Computed properties of HfIr2Cu (I4/mmm)

HfIr2Cu was modelled from TaIr2Cu (I4/mmm) by replacing Ta by Hf.

Our DFT code relaxed the cell in r2SCAN, with our DFT code's soft PAW datasets, plane waves to 500 eV, Gaussian smearing of 0.1 eV. A copy was also relaxed with PBEsol (our DFT code).

Computing times, on virtual CPUs of a shared AMD EPYC server
Method | k-points | One run
r2SCAN (our DFT code) | 13×13×13 | 54 s on 1 CPU
PBEsol (our DFT code) | 13×13×13 | 38 s on 1 CPU
TM (VASP) | 13×13×13 | not given
revTPSS (VASP) | 13×13×13 | not given
HSE06 (our DFT code) | 11×11×11 | 47 s on 8 CPUs
One run is the wall time to compute the 4-atom cell from scratch, at fixed geometry with those k-points, plus any analysis of its bands, orbitals and charges, which differs between methods.

The plasma energy is the unscreened one, from the bands' slopes on the Fermi surface, which was sampled on a fine grid of its own, and not on the k-mesh. It is not the plasmon's energy, which is shifted by transitions between bands. Among metals that have been measured, Drude fits to optical data mostly come within 10% of such values for simple and noble metals. They are up to about 40% lower for transition metals and their compounds, and lower still for strongly correlated ones. The mean over directions is a root mean square. Spin-orbit coupling can matter with Hf and Ir: in tests on metals with 5d elements, it lowered the plasma energy by 5% typically and 17% at most. The resistivity is only the part that phonons cause in a perfect, ordered crystal, by the Boltzmann equation with harmonic phonons and no thermal expansion. In tests, half of 74 compounds measured 1.1 to 2 times r2SCAN's value, or 1.2 to 2.1 times PBEsol's, in part from their defects. A quarter measured more, carbides often several times as much, and a few about a third less than was computed. Spin-orbit coupling is left out, and can matter with Hf or Ir: in tests with Ta, W, Re, Ir and Pt, leaving it out put the resistivity 4 to 36% low. The mean over directions is the inverse of the mean conductivity, and is near a polycrystal's value.

The crystal is tetragonal, I4/mmm (No. 139), with a = 4.039 Å, c = 7.398 Å. Its sites are Cu 2b (0, 0, 1/2); Hf 2a (0, 0, 0); Ir 4d (0, 1/2, 1/4).

Method | Formation energy (eV/atom) | Volume per atom (Å³) | Resistivity from phonons at 300 K (mean over directions), in μΩ cm | Drude plasma energy (mean over directions), in eV
r2SCAN | −0.538 | 15.08 | 26.3 | 5.12
PBEsol | −0.472 | 14.85 | 23.8 | 5.19

It has no band gap in r2SCAN. It has none in HSE06 either.

At 0 K, r2SCAN finds no imaginary vibration in a supercell of 500 atoms.